Crystal record: LiZnP (P4/nmm)

LiZnP was derived from KZnP (P4/nmm) by replacing K by Li.

Method
We optimised the atoms and lattice with plane-wave r2SCAN in VASP, keeping the symmetry. We then ran the hybrid HSE06 (Quantum ESPRESSO) on the result. For comparison we relaxed it with PBEsol (VASP).

Computing times, on virtual CPUs of a shared Intel Xeon server
Method | k-points | One run
r2SCAN (VASP) | 8×8×4 | not given
PBEsol (VASP) | 8×8×4 | not given
mBJ (VASP) | 8×8×4 | not given
TASK (GPAW) | 8×8×4 | 87 s on 2 CPUs
r2SCAN0 (VASP) | 4×4×3 | not given
HSE06 (Quantum ESPRESSO) | 4×4×3 | not given
One run is the wall time to compute the 6-atom cell from scratch, at fixed geometry with those k-points, plus any analysis of its bands, orbitals and charges, which differs between methods.

The formation energy's elemental references include orthorhombic P.

Structure
The crystal is tetragonal (P4/nmm). Its primitive cell in extended XYZ format, in Å:
6
Lattice="3.8971 0 0 0 3.8971 0 0 0 6.2859" pbc="T T T"
P 1.949 0 4.787
P 0 1.949 1.499
Li 1.949 0 2.249
Li 0 1.949 4.037
Zn 0 0 0
Zn 1.949 1.949 0

Stability
At 0 K, PBEsol finds no imaginary vibration at the zone centre.

Properties
Property | Method and value
Band gap (eV) | r2SCAN gives 1.36, HSE06 gives 1.70, PBEsol gives 0.91
Formation energy (eV/atom) | r2SCAN gives −0.566, PBEsol gives −0.472
Volume per atom (Å³) | r2SCAN gives 15.91, PBEsol gives 15.61
Bulk modulus (GPa) | PBEsol gives 55
Harmonic-mean electron mass (m_e) | r2SCAN gives 0.442, PBEsol gives 0.440
Harmonic-mean hole mass (m_e) | r2SCAN gives 0.35, PBEsol gives 0.32

In r2SCAN the gap is indirect; the valence edge is mainly P p. r2SCAN0 typically makes a semiconductor's gap 0.7 eV too wide. The hybrid r2SCAN0 in the program VASP disagrees on the band gap, giving 2.64 eV. mBJ in the program VASP disagrees on the harmonic-mean electron mass, giving 0.583 m_e.

Experiment
A sample of this composition has been made, with a cell that fits F-43m (quoted by Kandpal et al., 2005).